Crystal record: Pb2SnGeCl8 (Pm)

This crystal was derived from PbSnCl4 (Pmn21; itself made from SnCl2 by substitution) by replacing 50% of the Sn by Ge in an ordered pattern.

How was it computed?
PBE: plane-wave DFT (our DFT code), gave the structure
HSEsol: hybrid DFT (our DFT code), at the PBE geometry
PET-OMat-S: machine-learned potential, relaxed for itself

Computing times, on virtual CPUs of a shared Intel Xeon (Granite Rapids) server
Method | k-points | One run
PBE (our DFT code) | 6×3×3 | 2.8 min on 1 CPU
revTPSS (VASP) | 6×3×3 | not given
HSEsol (our DFT code) | 3×2×2 | 5.4 min on 2 CPUs
PET-OMat-S | n/a | under 1 s on 1 CPU
One run is the wall time to compute the 12-atom cell from scratch, at fixed geometry with those k-points, plus any analysis of its bands, orbitals and charges, which differs between methods.

The cell's proportions changed by 22% as it relaxed. A machine-learned potential finds that this structure, once disturbed, distorts and gains at least 10 meV per atom. Spin-orbit coupling is left out of the properties listed below, though the crystal holds Pb. In PBE, the valence edge lies off the points of symmetry and was only roughly located, which at times puts the hole mass 10% or more off.

Where are the atoms?
The crystal is monoclinic (Pm). Its primitive cell in extended XYZ format, in Å:
12
Lattice="4.2905 0 0 0 7.9574 -0.0014 0 0.0024 10.6593" pbc="T T T"
Cl 2.145 1.825 1.44
Cl 2.145 4.678 9.493
Cl 2.145 6.294 4.039
Cl 0 1.772 9.167
Cl 0 6.871 0.948
Cl 0 3.341 4.222
Cl 2.145 1.056 6.219
Cl 0 6.24 6.894
Ge 0 7.789 5.091
Sn 2.145 0.011 10.167
Pb 2.145 4.14 5.817
Pb 0 3.743 0.45

What is known of its stability?
At 0 K, PBE finds it unstable, with imaginary vibration at the zone centre (down to 109i cm⁻¹).

What does the calculation predict?
Property | Method and value
Band gap (eV) | PBE gives 2.89, HSEsol gives 3.74
Formation energy (eV/atom) | PBE gives −1.054, PET-OMat-S gives −1.200
Volume per atom (Å³) | PBE gives 30.33, PET-OMat-S gives 30.26
Harmonic-mean hole mass (m_e) | PBE gives 2.40

In PBE the gap is indirect; the valence edge is mainly Cl p and Sn s; the conduction edge is mainly Ge p. Local-orbital optB88-vdW in the program CP2K has no result, as it relaxes the crystal to another structure. Local-orbital RPBE in the program SIESTA has no result, as it relaxes the crystal to another structure.